Monoclinic GeTa2Se4 from first principles

GeTa2Se4 was modelled from TiTa2Se4 (C2/m) by replacing Ti by Ge.

Structure relaxed by r2SCAN in the program VASP. Relaxed separately: PBEsol (VASP) and the machine-learned potential PET-OMat-S.

Computing times, on virtual CPUs of a shared AMD EPYC server
Method | k-points | One run
r2SCAN (VASP) | 12×7×12 | 3.1 min on 16 CPUs
PBEsol (VASP) | 12×7×12 | 2.5 min on 8 CPUs
PET-OMat-S | n/a | under 1 s on 1 CPU
One run is the wall time to compute the 7-atom cell from scratch, at fixed geometry with those k-points, plus any analysis of its bands, orbitals and charges, which differs between methods.

A machine-learned potential finds that this structure, once disturbed, distorts and gains at least 12 meV per atom. The density of states is a broadened average over interpolated bands, and can be 20% or more from the value at the Fermi level itself.

{"space_group": "C2/m (No. 12)", "abc_angstrom": [14.756, 3.489, 6.283], "angles": [90, 111.05, 90], "sites": [["Ge", "2a", 0, 0, 0], ["Se", "4i", 0.1133, 0, 0.4683], ["Se", "4i", 0.3493, 0, 0.0041], ["Ta", "4i", 0.2549, 0, 0.318]]}

Formation energy (eV/atom): r2SCAN gives −0.637, PBEsol gives −0.615, PET-OMat-S gives −0.603
Volume per atom (Å³): r2SCAN gives 21.57, PBEsol gives 20.86, PET-OMat-S gives 21.85
Bulk modulus (GPa): PET-OMat-S gives 66
Density of states at E_F (states/eV per atom): r2SCAN gives 0.40, PBEsol gives 0.39

It has no band gap in r2SCAN, and the states at the Fermi level are mainly Ta d.

At 0 K, PET-OMat-S finds it unstable, with imaginary vibration in a supercell of 56 atoms (down to 65i cm⁻¹).